Relaxed structures: TaVPt6

Biaxial strain was applied to TaVPt6 in the (001) plane. Positive strain is tensile. Indices refer to the conventional cell of the ordered crystal (Cmmm). On the tetragonal axes of the simpler crystal in which Ta and V aren't told apart, (001) is of the type {110}. The atoms and the rest of the lattice relaxed, so that the only stress is the imposed one.

TaVPt6 (Cmmm), spin-polarized, relaxed in LDA (VASP):
{"group": "Cmmm", "cell": {"a": 5.471, "b": 7.869, "c": 5.47}, "sites": [["Pt", "2b", 0, 0.5, 0], ["Pt", "2d", 0, 0, 0.5], ["Pt", "8m", 0.25, 0.25, 0.2533], ["Ta", "2a", 0, 0, 0], ["V", "2c", 0, 0.5, 0.5]]}

TaVPt6 (Cmmm), spin-polarized, relaxed in MS-PBEl (VASP):
{"group": "Cmmm", "cell": {"a": 5.483, "b": 7.937, "c": 5.483}, "sites": [["Pt", "2b", 0, 0.5, 0], ["Pt", "2d", 0, 0, 0.5], ["Pt", "8m", 0.25, 0.25, 0.2524], ["Ta", "2a", 0, 0, 0], ["V", "2c", 0, 0.5, 0.5]]}

TaVPt6 (Cmmm), spin-polarized, relaxed in r2SCAN+D3(BJ) (our DFT code):
{"group": "Cmmm", "cell": {"a": 5.496, "b": 7.938, "c": 5.498}, "sites": [["Pt", "2b", 0, 0.5, 0], ["Pt", "2d", 0, 0, 0.5], ["Pt", "8m", 0.25, 0.25, 0.2524], ["Ta", "2a", 0, 0, 0], ["V", "2c", 0, 0.5, 0.5]]}

TaVPt6 (Cmmm), spin-polarized, relaxed in HSE12s (our DFT code) (doubtful):
{"group": "Cmmm", "cell": {"a": 5.524, "b": 7.967, "c": 5.523}, "sites": [["Pt", "2b", 0, 0.5, 0], ["Pt", "2d", 0, 0, 0.5], ["Pt", "8m", 0.25, 0.25, 0.2501], ["Ta", "2a", 0, 0, 0], ["V", "2c", 0, 0.5, 0.5]]}

TaVPt6 (Cmmm), +0.8% biaxial strain in the (001) plane, spin-polarized, relaxed in r2SCAN (our DFT code):
{"group": "Cmmm", "cell": {"a": 5.566, "b": 8.038, "c": 5.493}, "sites": [["Pt", "2b", 0, 0.5, 0], ["Pt", "2d", 0, 0, 0.5], ["Pt", "8m", 0.25, 0.25, 0.2519], ["Ta", "2a", 0, 0, 0], ["V", "2c", 0, 0.5, 0.5]]}

TaVPt6 (Cmmm), +0.8% biaxial strain in the (001) plane, spin-polarized, relaxed in PBEsol (our DFT code):
{"group": "Cmmm", "cell": {"a": 5.538, "b": 7.972, "c": 5.464}, "sites": [["Pt", "2b", 0, 0.5, 0], ["Pt", "2d", 0, 0, 0.5], ["Pt", "8m", 0.25, 0.25, 0.2527], ["Ta", "2a", 0, 0, 0], ["V", "2c", 0, 0.5, 0.5]]}

TaVPt6 (Cmmm), +0.8% biaxial strain in the (001) plane, spin-polarized, relaxed in r2SCAN+D3(BJ) (our DFT code):
{"group": "Cmmm", "cell": {"a": 5.54, "b": 8.001, "c": 5.468}, "sites": [["Pt", "2b", 0, 0.5, 0], ["Pt", "2d", 0, 0, 0.5], ["Pt", "8m", 0.25, 0.25, 0.2521], ["Ta", "2a", 0, 0, 0], ["V", "2c", 0, 0.5, 0.5]]}

TaVPt6 (Cmmm), +0.8% biaxial strain in the (001) plane, spin-polarized, relaxed in HSE12s (our DFT code):
{"group": "Cmmm", "cell": {"a": 5.567, "b": 8.03, "c": 5.489}, "sites": [["Pt", "2b", 0, 0.5, 0], ["Pt", "2d", 0, 0, 0.5], ["Pt", "8m", 0.25, 0.25, 0.2506], ["Ta", "2a", 0, 0, 0], ["V", "2c", 0, 0.5, 0.5]]}

TaVPt6 (Cmmm), +1.6% biaxial strain in the (001) plane, spin-polarized, relaxed in r2SCAN (our DFT code):
{"group": "Cmmm", "cell": {"a": 5.61, "b": 8.102, "c": 5.465}, "sites": [["Pt", "2b", 0, 0.5, 0], ["Pt", "2d", 0, 0, 0.5], ["Pt", "8m", 0.25, 0.25, 0.2517], ["Ta", "2a", 0, 0, 0], ["V", "2c", 0, 0.5, 0.5]]}

TaVPt6 (Cmmm), +1.6% biaxial strain in the (001) plane, spin-polarized, relaxed in PBEsol (our DFT code):
{"group": "Cmmm", "cell": {"a": 5.582, "b": 8.036, "c": 5.436}, "sites": [["Pt", "2b", 0, 0.5, 0], ["Pt", "2d", 0, 0, 0.5], ["Pt", "8m", 0.25, 0.25, 0.2524], ["Ta", "2a", 0, 0, 0], ["V", "2c", 0, 0.5, 0.5]]}

TaVPt6 (Cmmm), +1.6% biaxial strain in the (001) plane, spin-polarized, relaxed in r2SCAN+D3(BJ) (our DFT code):
{"group": "Cmmm", "cell": {"a": 5.584, "b": 8.065, "c": 5.441}, "sites": [["Pt", "2b", 0, 0.5, 0], ["Pt", "2d", 0, 0, 0.5], ["Pt", "8m", 0.25, 0.25, 0.2518], ["Ta", "2a", 0, 0, 0], ["V", "2c", 0, 0.5, 0.5]]}

TaVPt6 (Cmmm), +1.6% biaxial strain in the (001) plane, spin-polarized, relaxed in HSE12s (our DFT code):
{"group": "Cmmm", "cell": {"a": 5.611, "b": 8.094, "c": 5.46}, "sites": [["Pt", "2b", 0, 0.5, 0], ["Pt", "2d", 0, 0, 0.5], ["Pt", "8m", 0.25, 0.25, 0.2505], ["Ta", "2a", 0, 0, 0], ["V", "2c", 0, 0.5, 0.5]]}

TaVPt6 (Cmmm), +2.4% biaxial strain in the (001) plane, spin-polarized, relaxed in r2SCAN (our DFT code):
{"group": "Cmmm", "cell": {"a": 5.654, "b": 8.166, "c": 5.44}, "sites": [["Pt", "2b", 0, 0.5, 0], ["Pt", "2d", 0, 0, 0.5], ["Pt", "8m", 0.25, 0.25, 0.2515], ["Ta", "2a", 0, 0, 0], ["V", "2c", 0, 0.5, 0.5]]}

TaVPt6 (Cmmm), +2.4% biaxial strain in the (001) plane, spin-polarized, relaxed in PBEsol (our DFT code):
{"group": "Cmmm", "cell": {"a": 5.626, "b": 8.099, "c": 5.409}, "sites": [["Pt", "2b", 0, 0.5, 0], ["Pt", "2d", 0, 0, 0.5], ["Pt", "8m", 0.25, 0.25, 0.2521], ["Ta", "2a", 0, 0, 0], ["V", "2c", 0, 0.5, 0.5]]}

TaVPt6 (Cmmm), +2.4% biaxial strain in the (001) plane, spin-polarized, relaxed in LDA (VASP):
{"group": "Cmmm", "cell": {"a": 5.603, "b": 8.058, "c": 5.382}, "sites": [["Pt", "2b", 0, 0.5, 0], ["Pt", "2d", 0, 0, 0.5], ["Pt", "8m", 0.25, 0.25, 0.2524], ["Ta", "2a", 0, 0, 0], ["V", "2c", 0, 0.5, 0.5]]}

TaVPt6 (Cmmm), +2.4% biaxial strain in the (001) plane, spin-polarized, relaxed in MS-PBEl (VASP):
{"group": "Cmmm", "cell": {"a": 5.614, "b": 8.127, "c": 5.404}, "sites": [["Pt", "2b", 0, 0.5, 0], ["Pt", "2d", 0, 0, 0.5], ["Pt", "8m", 0.25, 0.25, 0.2516], ["Ta", "2a", 0, 0, 0], ["V", "2c", 0, 0.5, 0.5]]}

TaVPt6 (Cmmm), +2.4% biaxial strain in the (001) plane, spin-polarized, relaxed in r2SCAN+D3(BJ) (our DFT code):
{"group": "Cmmm", "cell": {"a": 5.628, "b": 8.128, "c": 5.416}, "sites": [["Pt", "2b", 0, 0.5, 0], ["Pt", "2d", 0, 0, 0.5], ["Pt", "8m", 0.25, 0.25, 0.2516], ["Ta", "2a", 0, 0, 0], ["V", "2c", 0, 0.5, 0.5]]}

TaVPt6 (Cmmm), +2.4% biaxial strain in the (001) plane, spin-polarized, relaxed in HSE12s (our DFT code):
{"group": "Cmmm", "cell": {"a": 5.656, "b": 8.157, "c": 5.433}, "sites": [["Pt", "2b", 0, 0.5, 0], ["Pt", "2d", 0, 0, 0.5], ["Pt", "8m", 0.25, 0.25, 0.2504], ["Ta", "2a", 0, 0, 0], ["V", "2c", 0, 0.5, 0.5]]}

TaVPt6 (Cmmm), +2.4% biaxial strain in the (001) plane, spin-polarized, relaxed in HSE06 (our DFT code):
{"group": "Cmmm", "cell": {"a": 5.64, "b": 8.187, "c": 5.417}, "sites": [["Pt", "2b", 0, 0.5, 0], ["Pt", "2d", 0, 0, 0.5], ["Pt", "8m", 0.25, 0.25, 0.2505], ["Ta", "2a", 0, 0, 0], ["V", "2c", 0, 0.5, 0.5]]}

TaVPt6 (Cmmm), +2.4% biaxial strain in the (001) plane, other dimensions held, spin-polarized, relaxed in r2SCAN (our DFT code):
{"group": "Cmmm", "cell": {"a": 5.654, "b": 8.166, "c": 5.523}, "sites": [["Pt", "2b", 0, 0.5, 0], ["Pt", "2d", 0, 0, 0.5], ["Pt", "8m", 0.25, 0.25, 0.2514], ["Ta", "2a", 0, 0, 0], ["V", "2c", 0, 0.5, 0.5]]}

TaVPt6 (Cmmm), +2.4% biaxial strain in the (001) plane, other dimensions held, spin-polarized, relaxed in PBEsol (our DFT code):
{"group": "Cmmm", "cell": {"a": 5.626, "b": 8.099, "c": 5.495}, "sites": [["Pt", "2b", 0, 0.5, 0], ["Pt", "2d", 0, 0, 0.5], ["Pt", "8m", 0.25, 0.25, 0.2522], ["Ta", "2a", 0, 0, 0], ["V", "2c", 0, 0.5, 0.5]]}

TaVPt6 (Cmmm), +2.4% biaxial strain in the (001) plane, other dimensions held, spin-polarized, relaxed in r2SCAN+D3(BJ) (our DFT code):
{"group": "Cmmm", "cell": {"a": 5.628, "b": 8.128, "c": 5.498}, "sites": [["Pt", "2b", 0, 0.5, 0], ["Pt", "2d", 0, 0, 0.5], ["Pt", "8m", 0.25, 0.25, 0.2516], ["Ta", "2a", 0, 0, 0], ["V", "2c", 0, 0.5, 0.5]]}

TaVPt6 (Cmmm), +2.4% biaxial strain in the (001) plane, other dimensions held, spin-polarized, relaxed in HSE12s (our DFT code):
{"group": "Cmmm", "cell": {"a": 5.656, "b": 8.157, "c": 5.523}, "sites": [["Pt", "2b", 0, 0.5, 0], ["Pt", "2d", 0, 0, 0.5], ["Pt", "8m", 0.25, 0.25, 0.2501], ["Ta", "2a", 0, 0, 0], ["V", "2c", 0, 0.5, 0.5]]}
